Relaxed structures: HFeO2

In HFeO2, every O atom was replaced by S or Se. Each began in the structure of HFeO2, and the atoms and the lattice relaxed within its symmetry.

HFeO2 (Pmn21), spin-polarized, relaxed in WC (SIESTA):
{"group": "Pmn2_1", "cell": {"a": 2.772, "b": 4.192, "c": 4.697}, "sites": [["Fe", "2a", 0, 0.7454, 0.0086], ["H", "2a", 0, 0.7624, 0.5043], ["O", "2a", 0, 0.5161, 0.6581], ["O", "2a", 0, 0.9833, 0.3608]]}

HFeS2 (Pnnm), spin-polarized, relaxed in WC (SIESTA):
{"group": "Pnnm", "cell": {"a": 4.918, "b": 5.512, "c": 3.428}, "sites": [["Fe", "2d", 0, 0.5, 0.5], ["H", "2b", 0, 0, 0.5], ["S", "4g", 0.233, 0.663, 0]]}

HFeSe2 (Pnnm), spin-polarized, relaxed in LDA (VASP):
{"group": "Pnnm", "cell": {"a": 5.173, "b": 5.742, "c": 3.579}, "sites": [["Fe", "2d", 0, 0.5, 0.5], ["H", "2b", 0, 0, 0.5], ["Se", "4g", 0.2281, 0.666, 0]]}

HFeSe2 (Pnnm), spin-polarized, relaxed in WC (SIESTA) (doubtful):
{"group": "Pnnm", "cell": {"a": 5.311, "b": 5.898, "c": 3.639}, "sites": [["Fe", "2d", 0, 0.5, 0.5], ["H", "2b", 0, 0, 0.5], ["Se", "4g", 0.2323, 0.6662, 0]]}
